Relaxed structures: Cu3AsP2Cl2

In Cu3AsP2Cl2 at 3 GPa, every As atom was replaced by Nb, Ta or Bi. Each began in the structure of Cu3AsP2Cl2, and the atoms and the lattice relaxed at 3 GPa within its symmetry.

Cu3AsP2Cl2 (Fmm2), at 3 GPa, relaxed in PBE (VASP):
{"group": "Fmm2", "cell": {"a": 6.449, "b": 7.965, "c": 12.162}, "sites": [["As", "4a", 0, 0, 0.0196], ["Cl", "8c", 0, 0.2097, 0.3696], ["Cu", "4a", 0, 0, 0.5025], ["Cu", "8b", 0.25, 0.25, 0.2276], ["P", "8d", 0.2304, 0, 0.6417]]}

Cu3NbP2Cl2 (Fmm2), at 3 GPa, relaxed in PBE (VASP):
{"group": "Fmm2", "cell": {"a": 7.0, "b": 8.227, "c": 10.817}, "sites": [["Cl", "8c", 0, 0.2499, 0.3855], ["Cu", "4a", 0, 0, 0.5157], ["Cu", "8b", 0.25, 0.25, 0.2152], ["Nb", "4a", 0, 0, 0.0009], ["P", "8d", 0.2481, 0, 0.141]]}

Cu3TaP2Cl2 (Fmm2), at 3 GPa, relaxed in PBE (VASP):
{"group": "Fmm2", "cell": {"a": 7.204, "b": 8.347, "c": 10.513}, "sites": [["Cl", "8c", 0, 0.2461, 0.8872], ["Cu", "4a", 0, 0, 0.5251], ["Cu", "8b", 0.25, 0.25, 0.2097], ["P", "8d", 0.2436, 0, 0.1415], ["Ta", "4a", 0, 0, 0.9983]]}

Cu3BiP2Cl2 (Fmm2), at 3 GPa, relaxed in PBE (VASP):
{"group": "Fmm2", "cell": {"a": 6.168, "b": 8.557, "c": 11.983}, "sites": [["Bi", "4a", 0, 0, 0.9946], ["Cl", "8c", 0, 0.2044, 0.3801], ["Cu", "4a", 0, 0, 0.501], ["Cu", "8b", 0.25, 0.25, 0.2079], ["P", "8d", 0.1902, 0, 0.6641]]}
